Relaxed structures: Cd2SO

In Cd2SO, every Cd atom was replaced by Ca, Ni or Sr. Each began in the structure of Cd2SO, and the atoms and the lattice relaxed within its symmetry.

Cd2SO (P4/mmm), unstable to distortion according to a learned potential, relaxed in PBEsol (Quantum ESPRESSO):
{"group": "P4/mmm", "cell": {"a": 3.623, "c": 5.002}, "sites": [["Cd", "1a", 0, 0, 0], ["Cd", "1d", 0.5, 0.5, 0.5], ["O", "1c", 0.5, 0.5, 0], ["S", "1b", 0, 0, 0.5]]}

Ni2SO (P4/mmm), unstable to distortion according to a learned potential, relaxed in PBE (SIESTA) (doubtful):
{"group": "P4/mmm", "cell": {"a": 3.189, "c": 4.448}, "sites": [["Ni", "1a", 0, 0, 0], ["Ni", "1d", 0.5, 0.5, 0.5], ["O", "1c", 0.5, 0.5, 0], ["S", "1b", 0, 0, 0.5]]}

Ca2SO (P4/mmm), held on the lattice of Cd2SO, relaxed in PBEsol (Quantum ESPRESSO):
{"group": "P4/mmm", "cell": {"a": 3.623, "c": 5.002}, "sites": [["Ca", "1a", 0, 0, 0], ["Ca", "1d", 0.5, 0.5, 0.5], ["O", "1c", 0.5, 0.5, 0], ["S", "1b", 0, 0, 0.5]]}

Ca2SO (P4/mmm), held on the lattice of Cd2SO, relaxed in PBE (SIESTA):
{"group": "P4/mmm", "cell": {"a": 3.685, "c": 5.108}, "sites": [["Ca", "1a", 0, 0, 0], ["Ca", "1d", 0.5, 0.5, 0.5], ["O", "1c", 0.5, 0.5, 0], ["S", "1b", 0, 0, 0.5]]}
